Relaxed structures: BiO2

In BiO2, every Bi atom was replaced by P, As or Sb. Each began in the structure of BiO2, and the atoms and the lattice relaxed within its symmetry.

BiO2 (I41/amd), unstable to distortion according to a learned potential, relaxed in LDA (VASP):
{"group": "I4_1/amd", "origin": 2, "cell": {"a": 4.226, "c": 11.618}, "sites": [["Bi", "4a", 0, 0.25, 0.875], ["O", "8e", 0, 0.25, 0.0696]]}

BiO2 (I41/amd), unstable to distortion according to a learned potential, relaxed in TPSS (VASP):
{"group": "I4_1/amd", "origin": 2, "cell": {"a": 4.277, "c": 11.76}, "sites": [["Bi", "4a", 0, 0.25, 0.875], ["O", "8e", 0, 0.25, 0.0692]]}

PO2 (I41/amd), unstable to distortion according to a learned potential, relaxed in r2SCAN (VASP):
{"group": "I4_1/amd", "origin": 2, "cell": {"a": 3.7, "c": 8.673}, "sites": [["O", "8e", 0, 0.25, 0.0902], ["P", "4a", 0, 0.25, 0.875]]}

PO2 (I41/amd), unstable to distortion according to a learned potential, relaxed in PBEsol (Quantum ESPRESSO):
{"group": "I4_1/amd", "origin": 2, "cell": {"a": 3.704, "c": 8.68}, "sites": [["O", "8e", 0, 0.25, 0.0893], ["P", "4a", 0, 0.25, 0.875]]}

PO2 (I41/amd), unstable to distortion according to a learned potential, relaxed in LDA (VASP):
{"group": "I4_1/amd", "origin": 2, "cell": {"a": 3.668, "c": 8.636}, "sites": [["O", "8e", 0, 0.25, 0.0909], ["P", "4a", 0, 0.25, 0.875]]}

AsO2 (I41/amd), unstable to distortion according to a learned potential, relaxed in r2SCAN (VASP):
{"group": "I4_1/amd", "origin": 2, "cell": {"a": 3.876, "c": 9.77}, "sites": [["As", "4a", 0, 0.25, 0.875], ["O", "8e", 0, 0.25, 0.0789]]}

AsO2 (I41/amd), unstable to distortion according to a learned potential, relaxed in PBEsol (Quantum ESPRESSO):
{"group": "I4_1/amd", "origin": 2, "cell": {"a": 3.881, "c": 9.825}, "sites": [["As", "4a", 0, 0.25, 0.875], ["O", "8e", 0, 0.25, 0.0775]]}

AsO2 (I41/amd), unstable to distortion according to a learned potential, relaxed in LDA (VASP):
{"group": "I4_1/amd", "origin": 2, "cell": {"a": 3.855, "c": 9.743}, "sites": [["As", "4a", 0, 0.25, 0.875], ["O", "8e", 0, 0.25, 0.0788]]}

SbO2 (I41/amd), unstable to distortion according to a learned potential, relaxed in r2SCAN (VASP):
{"group": "I4_1/amd", "origin": 2, "cell": {"a": 4.104, "c": 10.913}, "sites": [["O", "8e", 0, 0.25, 0.0733], ["Sb", "4a", 0, 0.25, 0.875]]}

SbO2 (I41/amd), unstable to distortion according to a learned potential, relaxed in LDA (VASP):
{"group": "I4_1/amd", "origin": 2, "cell": {"a": 4.081, "c": 10.896}, "sites": [["O", "8e", 0, 0.25, 0.0727], ["Sb", "4a", 0, 0.25, 0.875]]}

SbO2 (I41/amd), unstable to distortion according to a learned potential, relaxed in TPSS (VASP):
{"group": "I4_1/amd", "origin": 2, "cell": {"a": 4.127, "c": 11.029}, "sites": [["O", "8e", 0, 0.25, 0.0719], ["Sb", "4a", 0, 0.25, 0.875]]}

SbO2 (I41/amd), held on the lattice of BiO2, relaxed in r2SCAN (VASP):
{"group": "I4_1/amd", "origin": 2, "cell": {"a": 4.25, "c": 11.675}, "sites": [["O", "8e", 0, 0.25, 0.0665], ["Sb", "4a", 0, 0.25, 0.875]]}

SbO2 (I41/amd), held on the lattice of BiO2, relaxed in PBEsol (Quantum ESPRESSO):
{"group": "I4_1/amd", "origin": 2, "cell": {"a": 4.252, "c": 11.69}, "sites": [["O", "8e", 0, 0.25, 0.0662], ["Sb", "4a", 0, 0.25, 0.875]]}

SbO2 (I41/amd), held on the lattice of BiO2, relaxed in LDA (VASP):
{"group": "I4_1/amd", "origin": 2, "cell": {"a": 4.226, "c": 11.618}, "sites": [["O", "8e", 0, 0.25, 0.0661], ["Sb", "4a", 0, 0.25, 0.875]]}
